Relaxed structures from a DFT study of K on Bi's site in SrBi2Ta2O9 (Cmc21)

They can include metastable forms and reference structures, such as a clean host or a free molecule. Learned potentials proposed many of the starting structures, and made any amorphous part.

A periodic cell (16 Bi, 72 O, 8 Sr and 16 Ta atoms), relaxed in r2SCAN:
112
Lattice="0 0 -11.1166 0 11.1055 -5.5583 12.5713 -2.7764 0" pbc="T T T"
O 10.457 8.404 -15.518
O 1.697 8.378 -15.404
O 6.302 8.422 -15.107
O 8.622 4.551 -14.107
O 0 6.696 -14.081
O 3.949 7.326 -14.107
Ta 10.471 4.18 -14.01
Ta 2.1 6.957 -14.01
Sr 0 9.728 -13.99
Bi 5.03 3.99 -13.524
Bi 7.541 6.767 -13.524
Bi 5.03 9.543 -13.524
O 10.454 2.693 -12.746
O 2.118 5.468 -12.747
O 10.454 8.245 -12.746
O 1.696 2.721 -12.621
O 10.875 5.498 -12.621
O 1.696 8.274 -12.621
O 6.3 2.685 -12.329
O 6.271 5.462 -12.328
O 6.3 8.238 -12.329
O 8.622 1.004 -11.329
O 3.949 3.78 -11.331
O 0 4.41 -11.303
O 8.622 6.557 -11.329
O 3.949 9.332 -11.331
O 0 9.962 -11.303
Sr 0 1.38 -11.208
Ta 10.471 1.378 -11.232
Ta 2.101 4.155 -11.232
Sr 0 6.933 -11.208
Ta 10.471 6.931 -11.232
Ta 2.101 9.708 -11.232
Bi 7.541 -1.21 -10.745
Bi 5.031 1.567 -10.744
Bi 7.541 4.343 -10.745
Bi 5.031 7.119 -10.744
O 2.115 0.077 -9.962
O 10.457 2.852 -9.96
O 2.115 5.629 -9.962
O 10.457 8.404 -9.96
O 10.874 0.047 -9.846
O 1.697 2.825 -9.846
O 10.874 5.6 -9.846
O 1.697 8.378 -9.846
O 6.27 0.093 -9.55
O 6.302 2.87 -9.549
O 6.27 5.646 -9.55
O 6.302 8.422 -9.549
Ta 10.471 -1.373 -8.451
O 8.622 -1.002 -8.549
O 0 1.143 -8.522
Ta 2.1 1.404 -8.451
O 3.949 1.774 -8.548
Ta 10.471 4.18 -8.451
O 8.622 4.551 -8.549
O 0 6.696 -8.522
Ta 2.1 6.957 -8.451
O 3.949 7.326 -8.548
Sr 0 4.176 -8.431
Sr 0 9.728 -8.431
Bi 7.541 1.214 -7.966
Bi 5.03 3.991 -7.965
Bi 7.541 6.767 -7.966
Bi 5.03 9.543 -7.965
O 2.118 -0.085 -7.189
O 10.454 2.693 -7.187
O 2.118 5.468 -7.189
O 10.454 8.245 -7.187
O 10.875 -0.055 -7.063
O 1.696 2.721 -7.062
O 10.875 5.498 -7.063
O 1.696 8.274 -7.062
O 6.271 -0.091 -6.77
O 6.3 2.685 -6.77
O 6.271 5.462 -6.77
O 6.3 8.238 -6.77
O 8.622 1.004 -5.771
O 3.949 3.78 -5.772
O 8.622 6.557 -5.771
O 3.949 9.332 -5.772
Ta 10.471 1.378 -5.673
Ta 2.101 4.155 -5.673
O 0 4.41 -5.745
Ta 10.471 6.931 -5.673
Ta 2.101 9.708 -5.673
O 0 9.962 -5.745
Sr 0 1.38 -5.65
Sr 0 6.933 -5.65
Bi 7.541 -1.21 -5.186
Bi 5.031 1.567 -5.185
Bi 7.541 4.343 -5.186
Bi 5.031 7.119 -5.186
O 2.115 0.077 -4.403
O 10.457 2.852 -4.402
O 2.115 5.629 -4.403
O 10.874 0.047 -4.288
O 1.697 2.825 -4.288
O 10.874 5.6 -4.288
O 6.27 0.093 -3.991
O 6.302 2.87 -3.99
O 6.27 5.646 -3.991
O 8.622 -1.002 -2.99
O 0 1.143 -2.964
O 3.949 1.774 -2.99
Ta 10.471 -1.373 -2.893
Ta 2.1 1.404 -2.893
Sr 0 4.176 -2.873
Bi 7.541 1.215 -2.407
O 2.118 -0.085 -1.631
O 10.875 -0.055 -1.504
O 6.271 -0.091 -1.212

A periodic cell (15 Bi, 1 K, 72 O, 8 Sr and 16 Ta atoms, charge -2), relaxed in r2SCAN:
112
Lattice="0 0 -11.1166 0 11.1055 -5.5583 12.5713 -2.7764 0" pbc="T T T"
O 10.48 8.408 -15.519
O 1.692 8.393 -15.38
O 6.287 8.362 -15.151
O 12.548 3.934 -14.093
O 8.63 4.571 -14.113
O 3.946 7.255 -14.115
Ta 10.47 4.184 -14.009
Ta 2.104 6.96 -14.01
Sr 0.004 9.743 -13.966
Bi 5.053 4.007 -13.553
Bi 7.556 6.774 -13.55
Bi 5.093 9.603 -13.625
O 10.445 2.694 -12.735
O 2.008 5.489 -12.742
O 10.517 8.241 -12.74
O 1.714 2.728 -12.591
O 10.88 5.492 -12.605
O 1.712 8.272 -12.605
O 6.395 2.809 -12.412
O 6.321 8.279 -12.378
O 6.262 5.522 -12.349
O 3.96 3.995 -11.411
O 8.63 6.621 -11.369
O 8.604 1.014 -11.289
O 12.543 1.613 -11.266
O 3.95 9.353 -11.274
O 0.006 9.943 -11.278
Sr 0.012 1.402 -11.184
Ta 10.458 1.385 -11.216
Ta 2.132 4.177 -11.231
Sr 0.006 6.929 -11.195
Ta 10.469 6.926 -11.223
Ta 2.117 9.703 -11.216
K 4.621 1.364 -10.965
Bi 7.515 -1.204 -10.763
Bi 7.445 4.206 -10.798
Bi 5.063 7.119 -10.814
O 2.069 5.642 -9.953
O 10.496 8.404 -9.955
O 2.184 0.086 -9.936
O 10.43 2.865 -9.949
O 10.854 0.058 -9.824
O 1.802 2.832 -9.827
O 10.864 5.603 -9.829
O 1.687 8.38 -9.823
O 6.257 5.636 -9.601
O 6.32 8.418 -9.585
O 6.259 -0.055 -9.473
O 6.396 2.879 -9.435
O 3.947 7.29 -8.562
O 8.637 -1.081 -8.522
O 0.015 1.164 -8.545
O 12.563 3.916 -8.507
O 8.641 4.585 -8.463
Ta 10.474 -1.375 -8.441
Ta 2.138 1.41 -8.411
Sr 0.008 4.171 -8.424
Ta 10.468 4.183 -8.433
Ta 2.108 6.959 -8.441
Sr 0.004 9.738 -8.421
O 3.944 1.773 -8.254
Bi 7.439 1.254 -8.133
Bi 5.045 3.919 -8.068
Bi 7.539 6.717 -8.016
Bi 5.069 9.53 -8.024
O 2.069 -0.092 -7.162
O 10.451 2.689 -7.174
O 2.102 5.47 -7.178
O 10.467 8.243 -7.189
O 10.875 -0.058 -7.044
O 1.637 2.733 -7.034
O 10.913 5.504 -7.044
O 1.702 8.277 -7.048
O 6.234 -0.044 -6.773
O 6.305 2.68 -6.764
O 6.276 5.427 -6.804
O 6.284 8.189 -6.801
O 8.637 6.561 -5.79
O 3.949 9.312 -5.759
O 8.628 0.989 -5.692
Ta 10.457 1.375 -5.665
O 12.559 1.649 -5.719
O 3.93 3.779 -5.744
Ta 2.098 4.151 -5.668
Ta 10.472 6.937 -5.672
Ta 2.116 9.715 -5.658
O 0.025 9.988 -5.731
Sr 12.569 -1.411 -5.635
Sr 0.004 6.93 -5.637
Bi 5.039 1.553 -5.265
Bi 7.549 -1.161 -5.233
Bi 7.527 4.298 -5.239
Bi 5.037 7.066 -5.239
O 2.109 0.081 -4.38
O 10.442 2.861 -4.394
O 2.087 5.637 -4.4
O 10.904 0.05 -4.269
O 1.689 2.831 -4.262
O 10.878 5.618 -4.277
O 6.251 0.086 -4.014
O 6.31 2.837 -4.044
O 6.288 5.619 -4.03
O 8.637 -1.038 -3.046
O 3.954 1.779 -2.955
Ta 10.471 -1.369 -2.892
O 0.013 1.15 -2.927
Ta 2.115 1.413 -2.885
Sr 12.569 1.408 -2.857
Bi 7.504 1.256 -2.413
O 2.143 -0.067 -1.601
O 10.847 -0.057 -1.486
O 6.329 -0.172 -1.294

A periodic cell (15 Bi, 1 K, 72 O, 8 Sr and 16 Ta atoms), relaxed in r2SCAN:
112
Lattice="0 0 -11.1166 0 11.1055 -5.5583 12.5713 -2.7764 0" pbc="T T T"
O 10.429 8.429 -15.501
O 1.695 8.381 -15.38
O 6.261 8.349 -15.108
O 12.521 3.947 -14.095
O 8.619 4.596 -14.142
O 3.941 7.247 -14.056
Ta 10.466 4.188 -14.001
Ta 2.095 6.971 -13.987
Sr 0.009 9.745 -13.963
Bi 7.546 6.847 -13.618
Bi 5.068 9.591 -13.602
Bi 5.04 4.072 -13.494
O 10.422 2.688 -12.742
O 1.961 5.507 -12.731
O 10.557 8.253 -12.741
O 1.699 2.735 -12.601
O 10.828 5.493 -12.588
O 1.695 8.295 -12.602
O 6.402 2.736 -12.35
O 6.338 5.524 -12.36
O 6.309 8.269 -12.348
O 3.928 4.018 -11.482
O 8.64 0.901 -11.356
O 12.536 1.619 -11.257
O 8.616 6.759 -11.347
Sr 0.024 1.395 -11.175
Ta 10.468 1.384 -11.216
Ta 2.107 4.179 -11.23
Sr 12.562 4.168 -11.19
Ta 10.5 6.966 -11.217
O 12.562 7.161 -11.247
O 3.957 9.33 -11.247
Ta 2.133 9.706 -11.204
K 4.468 1.214 -11.028
O 6.359 2.876 -10.874
Bi 7.768 4.566 -10.824
Bi 5.066 7.069 -10.782
Bi 7.486 -1.202 -10.747
O 10.419 2.858 -9.954
O 2.157 0.067 -9.907
O 2.061 5.642 -9.943
O 10.492 8.435 -9.947
O 10.849 0.059 -9.816
O 1.8 2.828 -9.834
O 10.795 5.609 -9.831
O 1.686 8.382 -9.819
O 6.342 5.626 -9.586
O 6.318 8.373 -9.544
O 6.264 -0.06 -9.422
O 3.952 7.266 -8.551
O 0.013 1.171 -8.544
O 12.534 3.95 -8.515
O 8.587 4.507 -8.528
Ta 10.516 -1.357 -8.426
O 8.654 -0.995 -8.358
Ta 2.141 1.419 -8.402
Sr 0.01 4.19 -8.447
Ta 10.456 4.175 -8.424
Sr 12.562 6.949 -8.413
Ta 2.098 6.968 -8.447
O 3.948 1.806 -8.287
Bi 7.585 1.051 -7.97
Bi 5.031 9.493 -7.995
Bi 7.52 6.717 -7.938
Bi 4.915 3.93 -7.786
O 10.467 2.687 -7.178
O 2.079 5.481 -7.185
O 10.457 8.248 -7.175
O 2.071 -0.072 -7.133
O 10.944 -0.039 -7.035
O 1.635 2.746 -7.037
O 10.84 5.506 -7.042
O 1.696 8.286 -7.05
O 6.314 2.656 -6.812
O 6.259 8.181 -6.763
O 6.269 -0.113 -6.709
O 6.222 5.45 -6.73
O 8.633 0.96 -5.829
O 3.93 3.857 -5.848
O 3.939 9.338 -5.765
Ta 10.467 1.372 -5.662
Ta 2.027 4.178 -5.658
O 0.002 4.454 -5.702
O 8.61 6.555 -5.722
O 0 9.972 -5.72
Sr 0.017 1.358 -5.625
Sr 12.55 4.192 -5.633
Ta 10.451 6.947 -5.644
Ta 2.098 9.708 -5.646
Bi 7.549 -1.318 -5.223
Bi 5.101 1.493 -5.154
Bi 7.565 4.311 -5.151
Bi 5.008 7.058 -5.212
O 2.116 0.076 -4.362
O 10.404 2.861 -4.404
O 2.1 5.639 -4.386
O 10.888 0.072 -4.267
O 1.721 2.842 -4.269
O 10.871 5.629 -4.267
O 6.298 0.026 -3.997
O 6.337 2.83 -3.96
O 6.271 5.634 -4.001
O 8.651 -0.995 -2.987
O 3.963 1.77 -2.955
Ta 10.511 -1.37 -2.867
O 0.01 1.151 -2.949
Ta 2.12 1.409 -2.874
Sr 12.567 1.42 -2.84
Bi 7.635 1.059 -2.403
O 2.125 -0.043 -1.571
O 10.903 -0.053 -1.49
O 6.332 -0.219 -1.276

A periodic cell (15 Bi, 1 K, 72 O, 8 Sr and 16 Ta atoms, charge +2), relaxed in r2SCAN:
112
Lattice="0 0 -11.1166 0 11.1055 -5.5583 12.5713 -2.7764 0" pbc="T T T"
O 10.448 8.381 -15.462
O 1.696 8.349 -15.375
O 6.288 8.356 -15.128
O 8.641 4.566 -14.116
O 3.971 7.244 -14.122
Ta 10.476 4.175 -13.993
O 0.019 6.689 -14.022
Ta 2.12 6.954 -13.981
Sr 0.022 9.727 -13.967
Bi 7.569 6.85 -13.672
Bi 5.108 9.609 -13.616
O 10.484 2.695 -12.687
O 2.167 5.463 -12.706
O 10.484 8.266 -12.687
O 1.858 2.725 -12.58
O 10.863 5.498 -12.601
O 1.749 8.278 -12.583
O 6.321 5.536 -12.487
O 6.365 8.287 -12.356
O 5.833 2.859 -12.244
O 4.166 4.267 -11.357
O 8.583 0.993 -11.269
O 0.094 4.358 -11.26
O 8.635 6.495 -11.308
O 12.533 7.147 -11.259
Sr 0.041 1.363 -11.18
Ta 10.398 1.36 -11.213
Ta 2.001 4.174 -11.206
Sr 12.562 4.168 -11.193
Ta 10.547 6.935 -11.205
O 3.987 9.383 -11.184
Ta 2.156 9.679 -11.188
K 4.429 0.987 -11.021
O 5.236 3.398 -10.978
Bi 7.649 4.618 -10.884
Bi 7.511 -1.214 -10.756
Bi 5.026 7.127 -10.797
O 2.148 0.028 -9.873
O 10.533 2.817 -9.93
O 2.099 5.622 -9.931
O 10.434 8.396 -9.899
O 10.879 0.043 -9.839
O 1.913 2.802 -9.836
O 10.878 5.585 -9.825
O 1.678 8.357 -9.823
O 6.313 5.69 -9.624
O 6.328 8.414 -9.556
O 6.295 -0.049 -9.427
O 8.622 4.527 -8.634
O 3.96 7.314 -8.582
O 0.015 1.171 -8.528
O 0.008 6.697 -8.467
Ta 10.531 -1.376 -8.427
O 8.669 -0.967 -8.397
Ta 2.173 1.385 -8.375
Sr 0.009 4.172 -8.418
Ta 10.471 4.167 -8.436
Ta 2.104 6.953 -8.432
Sr 0.014 9.718 -8.402
O 3.983 1.738 -8.233
Bi 7.515 6.728 -7.967
Bi 5.023 9.475 -8.03
Bi 7.63 1.061 -7.95
Bi 4.895 3.929 -7.752
O 2.159 5.465 -7.168
O 2.055 -0.084 -7.098
O 10.447 2.702 -7.147
O 10.84 5.507 -7.052
O 10.431 8.276 -7.131
O 10.939 -0.035 -7.044
O 1.662 2.734 -7.039
O 1.721 8.277 -7.042
O 6.344 2.677 -6.796
O 6.255 5.43 -6.757
O 6.265 8.184 -6.787
O 6.308 -0.121 -6.723
O 8.641 0.96 -5.807
O 3.954 3.811 -5.801
Ta 10.48 1.36 -5.659
O 0.024 4.444 -5.732
O 8.613 6.524 -5.716
O 3.946 9.299 -5.728
O 0.007 9.952 -5.725
Sr 0.026 1.349 -5.637
Ta 2.026 4.161 -5.65
Sr 12.557 4.177 -5.637
Ta 10.455 6.923 -5.645
Ta 2.089 9.682 -5.636
Bi 7.563 -1.301 -5.268
Bi 4.969 7.13 -5.251
Bi 5.076 1.496 -5.183
Bi 7.593 4.308 -5.233
O 10.47 2.813 -4.356
O 2.109 5.599 -4.362
O 2.025 0.03 -4.331
O 10.924 0.038 -4.281
O 1.702 2.813 -4.268
O 10.897 5.585 -4.27
O 6.333 0.061 -4.022
O 6.281 2.913 -3.972
O 6.295 5.639 -4.047
O 3.971 1.692 -3.098
O 12.568 -1.602 -2.873
Ta 10.533 -1.37 -2.858
O 8.676 -0.843 -2.94
Ta 2.152 1.385 -2.883
Sr 0.007 4.179 -2.865
Bi 5.004 4.246 -2.699
Bi 7.579 1.018 -2.45
O 2.158 -0.05 -1.546
O 10.905 -0.02 -1.465
O 6.328 -0.223 -1.273

A periodic cell (15 Bi, 1 K, 72 O, 8 Sr and 16 Ta atoms, charge +2, atomic moments summing to 1.7 μB), relaxed in r2SCAN:
112
Lattice="0 0 -11.1166 0 11.1055 -5.5583 12.5713 -2.7764 0" pbc="T T T"
O 10.41 8.427 -15.507
O 1.694 8.377 -15.403
O 6.309 8.584 -15.23
O 0.006 6.712 -14.124
O 3.946 7.412 -14.091
Ta 10.468 4.201 -13.983
O 8.619 4.614 -13.985
Ta 2.067 6.972 -13.996
Sr 12.567 6.982 -14.004
Bi 7.592 6.829 -13.618
Bi 5.026 3.968 -13.54
Bi 4.971 9.5 -13.41
O 10.483 2.709 -12.734
O 2.045 5.514 -12.724
O 10.442 8.232 -12.735
O 1.742 2.727 -12.609
O 10.936 5.499 -12.604
O 1.661 8.293 -12.615
O 6.388 2.797 -12.399
O 6.31 5.528 -12.392
O 6.274 8.192 -12.345
O 8.639 0.997 -11.407
O 3.97 3.976 -11.429
O 8.634 6.477 -11.385
O 3.941 9.35 -11.405
K 4.267 1.245 -11.284
O 12.564 1.602 -11.271
Sr 0.015 1.395 -11.175
Ta 10.482 1.374 -11.218
Sr 12.569 4.134 -11.181
Ta 2.138 4.174 -11.226
Ta 10.522 6.934 -11.222
O 12.546 7.179 -11.236
Ta 2.081 9.701 -11.224
Bi 7.671 4.468 -11.046
Bi 5.038 6.963 -10.789
O 10.432 8.407 -9.965
O 2.139 0.069 -9.912
O 10.44 2.85 -9.949
O 2.078 5.626 -9.927
O 10.834 0.061 -9.825
O 6.474 1.345 -9.765
O 6.161 2.544 -9.786
O 1.804 2.81 -9.839
O 10.824 5.597 -9.822
O 1.704 8.371 -9.838
O 6.304 5.489 -9.671
O 6.275 8.297 -9.567
O 12.529 -1.596 -8.522
O 12.539 3.933 -8.485
Sr 0.011 4.169 -8.462
O 8.593 4.509 -8.502
O 3.954 7.279 -8.513
Ta 10.469 -1.365 -8.431
O 8.611 -0.941 -8.437
Ta 2.135 1.419 -8.408
Ta 10.455 4.162 -8.434
Sr 12.556 6.936 -8.408
Ta 2.099 6.962 -8.438
O 3.945 1.749 -8.263
Bi 7.555 6.561 -8.057
Bi 5.005 9.473 -8.021
Bi 4.927 3.903 -7.791
Bi 7.871 1.092 -7.627
O 10.409 2.657 -7.173
O 2.087 5.482 -7.162
O 10.531 8.253 -7.176
O 2.008 -0.075 -7.144
O 1.682 8.296 -7.065
O 10.874 -0.037 -7.025
O 1.635 2.762 -7.047
O 10.821 5.494 -7.033
O 6.383 2.686 -6.799
O 6.223 5.432 -6.768
O 6.319 8.179 -6.819
O 6.336 -0.116 -6.748
O 3.95 3.805 -5.833
O 8.582 6.725 -5.8
O 3.929 9.331 -5.808
Sr 0.007 1.371 -5.656
O 12.564 1.684 -5.688
Ta 2.082 4.172 -5.66
Ta 10.454 6.942 -5.66
O 12.569 7.187 -5.71
Ta 2.081 9.707 -5.656
O 8.656 0.974 -5.642
Ta 10.572 1.4 -5.609
Sr 12.56 4.212 -5.644
Bi 5.072 1.458 -5.166
Bi 7.501 4.33 -5.197
Bi 4.977 7.163 -5.161
Bi 7.546 -1.333 -5.075
O 2.149 0.054 -4.382
O 10.427 2.884 -4.384
O 2.171 5.632 -4.381
O 1.706 2.842 -4.287
O 10.827 5.623 -4.271
O 10.892 0.055 -4.245
O 6.296 2.876 -4.075
O 6.228 -0.014 -3.963
O 6.298 5.731 -4.008
O 0.03 1.138 -2.991
O 3.966 1.757 -3.002
Ta 10.495 -1.381 -2.874
O 8.619 -1.122 -2.927
Ta 2.09 1.402 -2.904
Sr 0.019 4.187 -2.811
Bi 7.538 1.219 -2.27
O 2.123 -0.038 -1.584
O 10.892 -0.067 -1.493
O 6.343 -0.256 -1.165
Bi 7.652 -1.63 -0.042

A periodic cell (15 Bi, 1 K, 72 O, 8 Sr and 16 Ta atoms, charge +4), relaxed in r2SCAN:
112
Lattice="0 0 -11.1166 0 11.1055 -5.5583 12.5713 -2.7764 0" pbc="T T T"
O 10.333 8.434 -15.491
O 1.688 8.389 -15.409
O 6.371 8.299 -15.124
O 3.94 7.274 -14.225
O 12.569 3.929 -14.066
O 8.607 4.592 -14.144
Ta 10.462 4.192 -14.02
Ta 2.076 6.964 -14.022
Sr 0.016 9.749 -13.981
Bi 7.579 6.813 -13.759
Bi 4.976 9.366 -13.561
O 10.492 2.716 -12.733
O 2.208 5.502 -12.709
O 10.843 5.532 -12.651
O 10.345 8.319 -12.735
O 1.903 2.768 -12.59
O 1.723 8.295 -12.633
O 6.267 7.968 -12.392
O 5.764 5.116 -12.34
O 5.262 3.841 -11.763
O 8.596 0.996 -11.342
O 0.103 4.422 -11.288
O 8.608 6.466 -11.31
Ta 10.464 6.945 -11.252
O 12.535 7.188 -11.325
O 3.957 9.317 -11.331
Sr 0.056 1.416 -11.207
Ta 10.41 1.389 -11.237
Ta 2.011 4.216 -11.228
Sr 12.564 4.216 -11.241
Ta 2.123 9.7 -11.238
K 4.568 1.294 -11.013
O 4.164 4.121 -10.852
Bi 7.523 -1.162 -10.759
Bi 4.991 6.974 -10.691
Bi 7.817 4.358 -10.563
O 10.433 2.879 -9.982
O 2.167 0.077 -9.924
O 10.937 0.086 -9.892
O 2.144 5.639 -9.913
O 10.914 5.626 -9.876
O 10.439 8.419 -9.937
O 1.833 2.826 -9.835
O 1.719 8.384 -9.84
O 6.303 8.366 -9.576
O 6.33 5.547 -9.547
O 6.221 -0.07 -9.419
O 6.81 2.708 -9.233
O 8.72 4.663 -8.616
O 0.025 6.719 -8.569
O 12.52 -1.604 -8.539
Ta 10.555 -1.325 -8.46
O 8.676 -0.637 -8.546
O 3.985 7.318 -8.498
Sr 0.023 9.767 -8.455
Ta 2.227 1.413 -8.427
Sr 0.052 4.182 -8.445
Ta 10.607 4.215 -8.449
Ta 2.126 6.988 -8.437
O 4.021 1.713 -8.321
Bi 5.243 3.831 -8.108
Bi 7.338 1.007 -7.954
Bi 5.022 9.49 -7.986
Bi 7.608 6.72 -7.883
O 10.573 2.76 -7.19
O 10.413 8.284 -7.167
O 2.064 -0.053 -7.148
O 10.959 -0.014 -7.076
O 2.097 5.513 -7.136
O 10.914 5.553 -7.077
O 1.677 8.315 -7.069
O 1.721 2.756 -7.05
O 6.349 5.344 -6.777
O 6.311 8.23 -6.77
O 6.223 -0.315 -6.718
O 6.321 2.476 -6.698
O 8.621 1.085 -6.162
O 3.955 9.299 -5.782
Sr 0.017 1.373 -5.67
Ta 10.495 1.397 -5.731
O 12.547 1.643 -5.703
Ta 2.064 4.161 -5.686
O 8.635 6.483 -5.742
Ta 10.49 6.957 -5.651
O 12.559 7.246 -5.705
Ta 2.097 9.719 -5.661
Sr 0 6.95 -5.639
O 3.95 3.854 -5.447
Bi 5.003 7.133 -5.311
Bi 7.542 -1.435 -5.221
Bi 5.038 1.368 -5.21
Bi 7.619 4.249 -5.187
O 2.087 0.063 -4.367
O 10.383 2.846 -4.411
O 2.051 5.599 -4.356
O 10.777 0.069 -4.326
O 1.659 2.825 -4.269
O 10.891 5.611 -4.29
O 6.381 0.042 -4.074
O 6.224 2.857 -3.996
O 6.246 5.587 -4.008
Bi 4.639 4.116 -3.243
O 3.968 1.788 -3.077
O 8.622 -0.922 -2.971
O 12.562 -1.559 -2.909
Ta 10.526 -1.37 -2.888
Ta 2.122 1.41 -2.916
Sr 12.549 1.414 -2.917
Bi 7.656 0.975 -2.512
O 2.129 -0.028 -1.588
O 10.881 -0.001 -1.518
O 6.318 -0.13 -1.287

A periodic cell (15 Bi, 1 K, 72 O, 8 Sr and 16 Ta atoms, charge -1, atomic moments summing to 0.9 μB), relaxed in r2SCAN:
112
Lattice="0 0 -11.1166 0 11.1055 -5.5583 12.5713 -2.7764 0" pbc="T T T"
O 10.388 8.426 -15.514
O 1.695 8.387 -15.396
O 6.286 8.346 -15.139
O 12.53 3.923 -14.131
O 8.615 4.576 -14.106
O 3.941 7.265 -14.083
Ta 10.466 4.186 -14.016
Ta 2.093 6.957 -14.018
Sr 0 9.744 -13.985
Bi 5.034 9.52 -13.598
Bi 5.059 3.992 -13.521
Bi 7.567 6.752 -13.546
O 10.445 2.7 -12.747
O 1.99 5.504 -12.735
O 10.474 8.264 -12.749
O 1.709 2.745 -12.611
O 10.876 5.503 -12.625
O 1.678 8.286 -12.629
O 6.406 2.8 -12.373
O 6.317 8.256 -12.354
O 6.274 5.507 -12.339
O 3.957 3.991 -11.405
O 8.624 6.598 -11.372
O 8.602 1.004 -11.32
O 12.537 1.624 -11.264
O 12.56 7.184 -11.285
O 3.934 9.339 -11.333
Sr 0.009 1.413 -11.208
Ta 10.457 1.392 -11.224
Ta 2.126 4.182 -11.237
Sr 0.001 6.935 -11.211
Ta 10.465 6.939 -11.236
Ta 2.106 9.708 -11.234
K 4.623 1.354 -10.945
Bi 7.495 -1.226 -10.775
Bi 7.499 4.209 -10.795
Bi 5.065 7.049 -10.804
O 10.403 2.873 -9.96
O 10.47 8.408 -9.959
O 2.176 0.083 -9.927
O 2.081 5.638 -9.945
O 10.857 0.062 -9.847
O 1.782 2.828 -9.843
O 10.859 5.612 -9.849
O 1.695 8.387 -9.84
O 6.262 5.586 -9.6
O 6.298 8.388 -9.587
O 6.246 -0.084 -9.444
O 6.499 2.827 -9.377
O 12.555 -1.617 -8.566
O 12.565 3.943 -8.556
O 8.648 -0.898 -8.454
Sr 0.012 4.196 -8.455
O 8.647 4.603 -8.452
Ta 2.096 6.974 -8.45
O 3.946 7.289 -8.541
Ta 10.499 -1.353 -8.447
Ta 2.137 1.423 -8.42
Ta 10.481 4.207 -8.448
Sr 0 9.759 -8.441
O 3.94 1.776 -8.272
Bi 7.407 1.131 -8.03
Bi 5.076 3.886 -8.03
Bi 7.563 6.685 -7.983
Bi 5.048 9.497 -7.986
O 2.043 -0.065 -7.159
O 10.525 2.718 -7.193
O 2.046 5.498 -7.167
O 10.488 8.259 -7.187
O 10.929 -0.039 -7.062
O 1.619 2.755 -7.054
O 10.925 5.527 -7.061
O 1.677 8.304 -7.065
O 6.274 5.403 -6.787
O 6.288 8.178 -6.776
O 6.189 -0.103 -6.738
O 6.311 2.628 -6.732
O 8.615 1.048 -5.967
O 3.938 3.81 -5.799
O 8.633 6.55 -5.829
O 3.937 9.331 -5.79
Ta 10.479 1.395 -5.7
O 12.537 1.65 -5.671
Ta 2.107 4.159 -5.683
Sr 0.001 6.939 -5.655
Ta 10.47 6.947 -5.672
O 12.569 7.225 -5.689
Ta 2.105 9.721 -5.66
Sr 12.57 -1.398 -5.634
Bi 7.504 -1.262 -5.201
Bi 5.032 1.51 -5.195
Bi 7.546 4.273 -5.201
Bi 5.058 7.028 -5.234
O 2.115 0.072 -4.377
O 10.369 2.861 -4.415
O 2.107 5.632 -4.398
O 10.796 0.064 -4.297
O 1.72 2.833 -4.283
O 10.855 5.619 -4.288
O 6.261 0.069 -4.008
O 6.311 2.825 -4.022
O 6.292 5.606 -4.022
O 12.57 -1.587 -2.98
O 8.602 -1.072 -3.002
Ta 10.444 -1.366 -2.894
Ta 2.108 1.417 -2.892
Sr 12.561 1.395 -2.878
O 3.957 1.757 -2.943
Bi 7.516 1.229 -2.359
O 2.085 -0.046 -1.594
O 10.85 -0.042 -1.51
O 6.312 -0.189 -1.264
